Relaxed structures: YN

In YN, one Y atom in 16 was replaced by Pd, Ir or Pt. All runs used one cell of 32 atoms, in which the atoms and the lattice relaxed.

Pd substituting for Y in YN (Fm-3m), 1 in 16, spin-polarized, relaxed in r2SCAN:
{"group": "Im-3m", "cell": {"a": 9.738}, "sites": [["N", "8c", 0.25, 0.25, 0.25], ["N", "12d", 0, 0.25, 0.5], ["N", "12e", 0, 0, 0.2541], ["Pd", "2a", 0, 0, 0], ["Y", "6b", 0, 0, 0.5], ["Y", "24h", 0, 0.2482, 0.2482]]}

Pd substituting for Y in YN (Fm-3m), 1 in 16, spin-polarized, relaxed in PBEsol:
{"group": "Im-3m", "cell": {"a": 9.657}, "sites": [["N", "8c", 0.25, 0.25, 0.25], ["N", "12d", 0, 0.25, 0.5], ["N", "12e", 0, 0, 0.2544], ["Pd", "2a", 0, 0, 0], ["Y", "6b", 0, 0, 0.5], ["Y", "24h", 0, 0.2483, 0.2483]]}

Pd substituting for Y in YN (Fm-3m), 1 in 16, spin-polarized, relaxed in r2SCAN+rVV10:
{"group": "Im-3m", "cell": {"a": 9.714}, "sites": [["N", "8c", 0.25, 0.25, 0.25], ["N", "12d", 0, 0.25, 0.5], ["N", "12e", 0, 0, 0.2539], ["Pd", "2a", 0, 0, 0], ["Y", "6b", 0, 0, 0.5], ["Y", "24h", 0, 0.2482, 0.2482]]}

Ir substituting for Y in YN (Fm-3m), 1 in 16, relaxed in r2SCAN:
{"group": "Im-3m", "cell": {"a": 9.701}, "sites": [["Ir", "2a", 0, 0, 0], ["N", "8c", 0.25, 0.25, 0.25], ["N", "12d", 0, 0.25, 0.5], ["N", "12e", 0, 0, 0.2462], ["Y", "6b", 0, 0, 0.5], ["Y", "24h", 0, 0.2474, 0.2474]]}

Ir substituting for Y in YN (Fm-3m), 1 in 16, relaxed in PBEsol:
{"group": "Im-3m", "cell": {"a": 9.621}, "sites": [["Ir", "2a", 0, 0, 0], ["N", "8c", 0.25, 0.25, 0.25], ["N", "12d", 0, 0.25, 0.5], ["N", "12e", 0, 0, 0.2451], ["Y", "6b", 0, 0, 0.5], ["Y", "24h", 0, 0.2476, 0.2476]]}

Ir substituting for Y in YN (Fm-3m), 1 in 16, relaxed in r2SCAN+rVV10:
{"group": "Im-3m", "cell": {"a": 9.678}, "sites": [["Ir", "2a", 0, 0, 0], ["N", "8c", 0.25, 0.25, 0.25], ["N", "12d", 0, 0.25, 0.5], ["N", "12e", 0, 0, 0.2461], ["Y", "6b", 0, 0, 0.5], ["Y", "24h", 0, 0.2475, 0.2475]]}

Pt substituting for Y in YN (Fm-3m), 1 in 16, spin-polarized, relaxed in r2SCAN:
{"group": "Im-3m", "cell": {"a": 9.731}, "sites": [["N", "8c", 0.25, 0.25, 0.25], ["N", "12d", 0, 0.25, 0.5], ["N", "12e", 0, 0, 0.2537], ["Pt", "2a", 0, 0, 0], ["Y", "6b", 0, 0, 0.5], ["Y", "24h", 0, 0.2481, 0.2481]]}

Pt substituting for Y in YN (Fm-3m), 1 in 16, spin-polarized, relaxed in PBEsol:
{"group": "Im-3m", "cell": {"a": 9.651}, "sites": [["N", "8c", 0.25, 0.25, 0.25], ["N", "12d", 0, 0.25, 0.5], ["N", "12e", 0, 0, 0.2536], ["Pt", "2a", 0, 0, 0], ["Y", "6b", 0, 0, 0.5], ["Y", "24h", 0, 0.2481, 0.2481]]}

Pt substituting for Y in YN (Fm-3m), 1 in 16, spin-polarized, relaxed in r2SCAN+rVV10:
{"group": "Im-3m", "cell": {"a": 9.707}, "sites": [["N", "8c", 0.25, 0.25, 0.25], ["N", "12d", 0, 0.25, 0.5], ["N", "12e", 0, 0, 0.2535], ["Pt", "2a", 0, 0, 0], ["Y", "6b", 0, 0, 0.5], ["Y", "24h", 0, 0.2481, 0.2481]]}
